PbNb2GaSb2 (P-4m2)

PbNb2GaSb2 was derived from GeNb2SiSb2 (P-4m2) by replacing Si by Ga, then replacing Ge by Pb.

Method
The geometry is from r2SCAN (our DFT code, 500 eV cutoff) under symmetry constraints. Values from the hybrid HSE06 (our DFT code), PBEsol (our DFT code) and the machine-learned potential PET-OMat-S follow a separate relaxation.

Computing times, on virtual CPUs of a shared AMD EPYC server
Method | k-points | One run
r2SCAN (our DFT code) | 10×10×5 | 73 s on 1 CPU
r2SCAN (GPAW) | 10×10×5 | not given
PBEsol (our DFT code) | 10×10×5 | 53 s on 1 CPU
MS2 (GPAW) | 10×10×5 | not given
mBEEF (VASP) | 10×10×5 | not given
HSE06 (our DFT code) | 8×8×4 | 76 s on 4 CPUs
PET-OMat-S | n/a | under 1 s on 1 CPU
One run is the wall time to compute the 6-atom cell from scratch, at fixed geometry with those k-points, plus any analysis of its bands, orbitals and charges, which differs between methods.

HSE06 tends to make a metal's bands too wide and its moments too large, so a GGA is often nearer to measurement. The density of states is a broadened average over interpolated bands, and can be 20% or more from the value at the Fermi level itself.

Structure
The crystal is tetragonal (P-4m2). Its primitive cell in fractional coordinates:
a, b, c = 3.849, 3.849, 8.491 Å; α, β, γ = 90°, 90°, 90°
Ga 0.5 0.5 0
Pb 0 0 0
Nb 0.5 0 0.2617
Nb 0 0.5 0.7383
Sb 0.5 0 0.6113
Sb 0 0.5 0.3887

Properties
Property | Method and value
Formation energy (eV/atom) | r2SCAN gives −0.150, HSE06 gives −0.192, PBEsol gives −0.147, PET-OMat-S gives −0.074
Volume per atom (Å³) | r2SCAN gives 20.97, HSE06 gives 20.60, PBEsol gives 20.44, PET-OMat-S gives 21.35
Bulk modulus (GPa) | HSE06 gives 124, PBEsol gives 121, PET-OMat-S gives 105
Density of states at E_F (states/eV per atom) | r2SCAN gives 0.37, HSE06 gives 0.31, PBEsol gives 0.39
Shear modulus (GPa) | HSE06 gives 83, PBEsol gives 79, PET-OMat-S gives 60
Debye temperature from elasticity (K) | HSE06 gives 355, PBEsol gives 347, PET-OMat-S gives 306

It has no band gap in r2SCAN, and the states at the Fermi level are mainly Nb d. It has none in HSE06 either.

Stability
At 0 K, r2SCAN finds no imaginary vibration at the zone centre, though local-orbital rev-vdW-DF2 in the program CP2K finds it unstable, with imaginary vibration at the zone centre (down to 138i cm⁻¹).